Computed properties of NbNiCo2 (P4/mmm)

This crystal was derived from NbRhCo2 (P4/mmm; itself made from NbCo3 by substitution) by replacing Rh by Ni.

PBEsol: plane-wave DFT (VASP), gave the structure
PET-OMat-S: machine-learned potential, relaxed for itself
r2SCAN: meta-GGA DFT (VASP), at the PBEsol geometry

Computing times, on virtual CPUs of a shared server
Method | k-points | One run
PBEsol (VASP) | 9×9×9 | 2 min on 1 CPU
r2SCAN (VASP) | 9×9×9 | 5.9 min on 2 CPUs
PET-OMat-S | n/a | under 1 s on 1 CPU
One run is the wall time to compute the 4-atom cell from scratch, at fixed geometry with those k-points, plus any analysis of its bands, orbitals and charges, which differs between methods.

The plasma energy is the unscreened one, from the bands' slopes on the Fermi surface, which was sampled on a fine grid of its own, and not on the k-mesh. It is not the plasmon's energy, which is shifted by transitions between bands. Among metals that have been measured, Drude fits to optical data mostly come within 10% of such values for simple and noble metals. They are up to about 40% lower for transition metals and their compounds, and lower still for strongly correlated ones. The mean over directions is a root mean square. Bulk NbNiCo2 was computed with parallel spins. At its relaxed geometry under PBEsol, the lower of two antiparallel starts ends within 15 meV per magnetic atom, so the true order is left open.

The crystal is tetragonal (P4/mmm). Its primitive cell in extended XYZ format, in Å:
4
Lattice="3.6432 0 0 0 3.6432 0 0 0 3.5068" pbc="T T T"
Co 0 1.822 1.753
Co 1.822 0 1.753
Nb 0 0 0
Ni 1.822 1.822 0

Property | PBEsol | PET-OMat-S | r2SCAN
Formation energy (eV/atom) | −0.251 | −0.192 | n/a
Spin moment per atom (μB) | 0.18 | n/a | 0.22
Volume per atom (Å³) | 11.64 | 12.19 | n/a
Drude plasma energy (mean over directions), in eV | 3.84 | n/a | n/a

It has no band gap in PBEsol, and the states at the Fermi level are mainly Co d and Ni d.

At 0 K, PBEsol finds no imaginary vibration at the zone centre.